Relaxed structures: IrCoCu2Al4

One point defect at a time was put into IrCoCu2Al4: Co vacancy; Al-on-Co antisite; Ir-on-Cu antisite. The perfect cell has 32 atoms. Its lattice was held, and the atoms relaxed.

A neutral Co vacancy in IrCoCu2Al4 (Cmm2), 32-atom cell, relaxed in PBE:
{"group": "Fmm2", "cell": {"a": 10.137, "b": 16.071, "c": 10.31}, "sites": [["Al", "4a", 0, 0, 0.3358], ["Al", "4a", 0, 0, 0.8349], ["Al", "8b", 0.25, 0.25, 0.3388], ["Al", "8c", 0, 0.248, 0.6594], ["Al", "8d", 0.2408, 0, 0.1593], ["Al", "16e", 0.1247, 0.1254, 0.004], ["Al", "16e", 0.1261, 0.1248, 0.5047], ["Co", "4a", 0, 0, 0.088], ["Co", "8b", 0.25, 0.25, 0.0898], ["Cu", "16e", 0.1242, 0.1263, 0.2489], ["Cu", "16e", 0.1254, 0.1254, 0.7481], ["Ir", "8c", 0, 0.2492, 0.909], ["Ir", "8d", 0.2482, 0, 0.9091]]}

A neutral Al-on-Co antisite in IrCoCu2Al4 (Cmm2), 32-atom cell, relaxed in PBE:
{"group": "Fmm2", "cell": {"a": 10.137, "b": 16.071, "c": 10.31}, "sites": [["Al", "4a", 0, 0, 0.3363], ["Al", "4a", 0, 0, 0.6052], ["Al", "4a", 0, 0, 0.8581], ["Al", "8b", 0.25, 0.25, 0.3354], ["Al", "8c", 0, 0.2479, 0.6576], ["Al", "8d", 0.2332, 0, 0.1611], ["Al", "16e", 0.1257, 0.1255, 0.005], ["Al", "16e", 0.1261, 0.1283, 0.4971], ["Co", "4a", 0, 0, 0.0934], ["Co", "8b", 0.25, 0.25, 0.0895], ["Cu", "16e", 0.1236, 0.1271, 0.2481], ["Cu", "16e", 0.1262, 0.1221, 0.7472], ["Ir", "8c", 0, 0.2464, 0.9056], ["Ir", "8d", 0.2491, 0, 0.9093]]}

A neutral Ir-on-Cu antisite in IrCoCu2Al4 (Cmm2), 32-atom cell, relaxed in PBE:
32
Lattice="0 -5.1549 -5.0684 0 -5.1549 5.0684 -8.0353 0 5.0684" pbc="T T T"
Cu -1.991 -5.169 -1.346
Al -2.016 -2.658 -1.263
Al -3.976 -6.03 0.012
Al -0.029 -4.242 0.002
Co -4.069 -3.453 -0.025
Cu -2.009 -10.259 1.267
Al -2.009 -7.696 1.267
Cu -6.007 -5.136 1.267
Ir -2.009 -5.088 1.267
Al -6.027 -2.615 1.269
Al -2.009 -2.602 1.267
Al -4.028 -9.395 2.521
Al -8.016 -6.045 2.515
Al -0.042 -6.03 2.522
Al -3.989 -4.242 2.532
Co -8.029 -3.483 2.534
Ir -4.025 -1.653 2.549
Ir -4.058 -6.848 2.579
Al -6.026 -7.796 3.801
Cu -6.026 -5.126 3.801
Al -2.002 -2.658 3.797
Al -6.026 -2.622 3.801
Cu -6.026 -0.003 3.801
Cu -2.027 -5.169 3.88
Ir -7.995 -6.848 5.024
Al -8.025 -9.395 5.081
Al -4.037 -6.045 5.088
Co -4.024 -3.483 5.068
Ir -8.028 -1.653 5.054
Cu -6.046 -5.136 6.336
Al -6.026 -2.615 6.333
Co -7.984 -3.453 7.628
